Crystal record: Lu2Cr2O7 (I41/amd)

The starting structure is that of Lu2Mn2O7 (Fd-3m), with Mn replaced by Cr.

VASP relaxed the atoms and the lattice in PBE+U, with PBE PAW potentials (O, Cr_pv, Lu_3), a 520 eV cutoff, Gaussian smearing of 0.05 eV, U = 3.7 eV on Cr d and 4×4×4 k-points along the computed cell's own vectors. r2SCAN was run once at that geometry, with no U, from the same starting spins. Its potential for Cr has the 3p shell in the core. The spins are collinear and spin–orbit coupling is left out, so no moment has an orbital part. An atom's moment is the part within a sphere round it, so the atoms' moments needn't add up to the cell's. In a test, such moments on V to Ni lay typically 0.2 to 0.4 μB from measured ordered moments. In a test, a search of spin orders like the one below ended with antiparallel spins for three in four known antiferromagnets, and with parallel ones for seven in eight ferromagnets.

Computing times, on virtual CPUs of a shared Intel Xeon server
Method | k-points | Work | Runs | Total CPU time
PBE+U (VASP) | 4×4×4 | 1 cell of 22 atoms, relaxed | 7 | 2.2 h
r2SCAN (VASP) | 4×4×4 | 1 cell of 22 atoms, fixed geometry | 1 | 57 min
A total includes any relaxation, mostly from another method's geometry, and further runs for band edges, spin states, other properties or references, whose cells and meshes can differ.

The relaxed crystal lies within 0.1 Å of the higher symmetry Fd-3m. In a test of crystals so near a higher symmetry, about one in twenty had stopped over 1 meV per atom short of its minimum. With the Lu_3 pseudopotential, Lu's bonds to O and F come out up to about 1% shorter than in all-electron runs with the same functional, and volumes up to 4% smaller. The PBE+U formation energy is against the pure elements, each relaxed by the same method but with no U on Cr. It includes the fitted corrections of Wang et al. (2021) that the Materials Project uses: −0.687 eV for each O and −1.999 eV for each Cr. In a test on known compounds, such values lay typically 0.05 eV per atom from measured enthalpies, and over 0.18 in one case of ten. It doesn't show whether the crystal is stable against other compounds.

Net spin moment of the 22-atom cell: PBE+U gives 0.00 μB, r2SCAN gives 0.01 μB
Formation energy: PBE+U gives −2.989 eV/atom
Volume: PBE+U gives 11.08 Å³ per atom

In PBE+U the state given has antiparallel spins that cancel, and a gap at the computed k-points. Its spins started with sizes of 4 μB on Cr. The crystal was first relaxed from a start with parallel spins, and two other patterns of signs were then tried at that geometry. The lower lay 160 meV per atom of Cr below the first state, so it was relaxed in its turn and is the one given. The first had parallel spins, with a net moment of 8.00 μB for this cell. An order that wasn't tried may lie lower. The relaxation kept the symmetry of the atoms and their starting spins. Any distortions of under 0.02 Å were then averaged out. The crystal started in the space group Fd-3m and ended in I41/amd. That change may belong to this one state at 0 K, and need not be seen in a sample.

The crystal is tetragonal (I41/amd). Its 22-atom cell in fractional coordinates:
a, b, c = 7.007, 7.014, 7.014 Å; α, β, γ = 59.93°, 60.03°, 60.03°
O 0.5 0.5 0.5
O 0.75 0.75 0.75
O 0.7908 0.7908 0.2092
O 0.0408 0.0408 0.4592
O 0.2092 0.7908 0.2092
O 0.2039 0.7961 0.7961
O 0.7961 0.2039 0.2039
O 0.7908 0.2092 0.7908
O 0.2092 0.2092 0.7908
O 0.4539 0.0461 0.0461
O 0.0461 0.4539 0.4539
O 0.4592 0.4592 0.0408
O 0.4592 0.0408 0.4592
O 0.0408 0.4592 0.0408
Cr 0.125 0.125 0.125
Cr 0.625 0.125 0.125
Cr 0.125 0.125 0.625
Cr 0.125 0.625 0.125
Lu 0.625 0.625 0.625
Lu 0.125 0.625 0.625
Lu 0.625 0.625 0.125
Lu 0.625 0.125 0.625

Spin moments in μB, in the same order of atoms:
PBE+U: 0.00 0.00 0.00 0.00 0.00 0.07 −0.07 0.00 0.00 −0.07 0.07 0.00 0.00 0.00 2.09 2.09 −2.09 −2.09 0.01 0.01 −0.01 −0.01
r2SCAN: 0.00 0.00 0.00 0.00 0.00 0.09 −0.09 0.00 0.00 −0.09 0.09 0.00 0.00 0.00 2.10 2.10 −2.10 −2.10 0.00 0.00 0.00 0.00